Orthorhombic TaFe2Ni2Zn from first principles

This crystal was modelled from TaFe4Zn (F-43m) by making a 1 + 1 superlattice of Fe and Ni (001) planes.

Method
PBEsol: plane-wave DFT (VASP), gave the structure
HSE06: hybrid DFT (our DFT code), at the PBEsol geometry
MACE-MPA-0: machine-learned potential, relaxed for itself

Computing times, on virtual CPUs of a shared AMD EPYC server
Method | k-points | One run
PBEsol (VASP) | 12×12×12 | not given
mBEEF (VASP) | 12×12×12 | not given
r2SCAN (our DFT code) | 12×12×12 | 3 min on 2 CPUs
HSE06 (our DFT code) | 11×11×11 | 2.3 min on 16 CPUs
HISS (our DFT code) | 11×11×11 | 3.1 min on 16 CPUs
MACE-MPA-0 | n/a | under 1 s on 1 CPU
PBEsol+DMFT (w2dynamics) | 10×10×10 | not given
One run is the wall time to compute the 6-atom cell from scratch, at fixed geometry with those k-points, plus any analysis of its bands, orbitals and charges, which differs between methods. DMFT's k-points and times are for primitive cells, which can have fewer atoms, and one run covers its bands and all the iterations of its loop.

The anisotropy is the energy with the spins across an axis, as a mean over such directions, less that with them along it. Here that axis is the orthorhombic axis of 6.68 Å. It is the spin-orbit part alone, with no dipolar or shape energy, for a perfectly ordered crystal at 0 K, from the magnetic force theorem on a finer k-mesh than the one listed (in the first method, 19×19×19). In tests on 17 metals, PBEsol gave the measured sign for 16, but came within a factor of two for only 10. HSE06 tends to make a metal's bands too wide and its moments too large, so a GGA is often nearer to measurement. Bulk TaFe2Ni2Zn (1 + 1 superlattice) was computed with parallel spins. At its relaxed geometry under PBEsol, one antiparallel start ends about 55 meV per magnetic atom higher, and no other order was tried.

Structure
Orthorhombic, Imm2 (No. 44), with a = 4.610 Å, b = 4.678 Å, c = 6.681 Å
Ni 4d (0, 0.250, 0.379)
Fe 4c (0.254, 0, 0.624)
Zn 2b (1/2, 0, 0.250)
Ta 2a (0, 0, 0.993)

Properties
Property | Method and value
Formation energy (eV/atom) | PBEsol gives −0.134, MACE-MPA-0 gives −0.125
Spin moment per atom (μB) | PBEsol gives 0.48, HSE06 gives 1.08
Volume per atom (Å³) | PBEsol gives 12.01, MACE-MPA-0 gives 12.72
Magnetocrystalline anisotropy (positive for an easy axis), in meV/atom | PBEsol gives 0.128

It has no band gap in PBEsol, and the states at the Fermi level are mainly Fe d and Ni d. It has none in HSE06 or HISS either. LDA in our DFT code disagrees on the spin moment per atom, giving 0.00 μB. Dynamical mean-field theory (PBEsol+DMFT in w2dynamics; U = 6.6 eV and J = 0.82 eV on Fe d; U = 8.5 eV and J = 0.93 eV on Ni d) describes the paramagnet at 600 K. Such results depend on U and J. The paramagnet is a Fermi liquid. It has a mass enhancement of 1.8 and unscreened d moments of up to 0.8 μB.

Stability
At 0 K, PBEsol in our DFT code finds no imaginary vibration at the zone centre.